Relaxed structures: MgCdO2

In MgCdO2, one Mg atom in 8 was replaced by Al, Cu or In. All runs used one cell of 32 atoms, in which the atoms and the lattice relaxed.

Al substituting for Mg in MgCdO2 (P-4m2), 1 in 8, relaxed in PBEsol (VASP):
{"group": "I-42m", "cell": {"a": 9.498, "c": 9.817}, "sites": [["Al", "2a", 0, 0, 0], ["Cd", "16j", 0.0003, 0.2495, 0.7481], ["Mg", "2b", 0, 0, 0.5], ["Mg", "4c", 0, 0.5, 0], ["Mg", "8i", 0.2469, 0.2469, 0.0014], ["O", "8i", 0.1135, 0.1135, 0.9019], ["O", "8i", 0.1272, 0.1272, 0.3949], ["O", "16j", 0.1238, 0.3733, 0.1076]]}

Cu substituting for Mg in MgCdO2 (P-4m2), 1 in 8, spin-polarized, relaxed in PBEsol (VASP):
{"group": "I-42m", "cell": {"a": 9.684, "c": 9.462}, "sites": [["Cd", "16j", 0.0005, 0.2479, 0.743], ["Cu", "2b", 0, 0, 0.5], ["Mg", "2a", 0, 0, 0], ["Mg", "4c", 0, 0.5, 0], ["Mg", "8i", 0.2449, 0.2449, 0.0034], ["O", "8i", 0.123, 0.123, 0.8897], ["O", "8i", 0.1284, 0.1284, 0.4041], ["O", "16j", 0.1214, 0.3721, 0.108]]}

In substituting for Mg in MgCdO2 (P-4m2), 1 in 8, relaxed in PBEsol (VASP):
{"group": "I-42m", "cell": {"a": 9.618, "c": 9.844}, "sites": [["Cd", "16j", 0.0029, 0.254, 0.2541], ["In", "2a", 0, 0, 0], ["Mg", "2b", 0, 0, 0.5], ["Mg", "4c", 0, 0.5, 0], ["Mg", "8i", 0.2472, 0.2472, 0.5016], ["O", "8i", 0.1242, 0.1242, 0.3936], ["O", "8i", 0.1304, 0.1304, 0.8872], ["O", "16j", 0.1239, 0.3739, 0.1058]]}
